Relaxed structures: TiH2

The outermost plane of H on both faces of a (101) film of TiH2 was replaced by O, F or Cl. The film has 9 atoms in its cell. They relaxed, at the in-plane lattice that an earlier step gave it.

A (101) film of TiH2, about 8 Å thick, relaxed in PBE (Quantum ESPRESSO):
9
Lattice="3.0882 0.0005 0 -1.4288 2.7378 0 0 0 19.3692" pbc="T T F"
H -1.421 2.733 6.331
Ti 1.579 0.915 7.182
H 0.014 1.864 7.745
H 1.341 1.059 9.032
Ti -0.229 2.011 9.685
H 2.717 0.225 10.337
H -0.472 2.158 11.624
Ti 2.479 0.37 12.187
H 0.962 1.289 13.038

A (101) film of TiH2, about 8 Å thick, with O for the outermost H, relaxed in PBE (Quantum ESPRESSO):
9
Lattice="3.0882 0.0005 0 -1.4288 2.7378 0 0 0 19.7322" pbc="T T F"
O 2.826 0.159 6.457
Ti 1.296 1.086 7.299
H -0.222 2.007 8.032
H 1.3 1.084 9.236
Ti -0.229 2.011 9.866
H 2.758 0.201 10.497
H -0.236 2.015 11.7
Ti 2.762 0.198 12.433
O 1.232 1.125 13.275

A (101) film of TiH2, about 8 Å thick, with F for the outermost H, relaxed in PBE (Quantum ESPRESSO):
9
Lattice="3.0882 0.0005 0 -1.4288 2.7378 0 0 0 19.7322" pbc="T T F"
F 3.072 0.01 6.128
Ti 1.557 0.928 7.32
H -0.002 1.873 7.932
H 1.345 1.057 9.188
Ti -0.229 2.011 9.866
H 2.713 0.228 10.544
H -0.456 2.148 11.8
Ti 2.501 0.356 12.412
F 0.986 1.274 13.605

A (101) film of TiH2, about 8 Å thick, with Cl for the outermost H, relaxed in PBE (Quantum ESPRESSO):
9
Lattice="3.0882 0.0005 0 -1.4288 2.7378 0 0 0 19.7322" pbc="T T F"
Cl 2.82 0.163 5.587
Ti 1.287 1.092 7.217
H -0.239 2.017 7.899
H 1.297 1.086 9.163
Ti -0.229 2.011 9.866
H 2.761 0.199 10.569
H -0.219 2.005 11.833
Ti 2.771 0.193 12.515
Cl 1.238 1.122 14.146
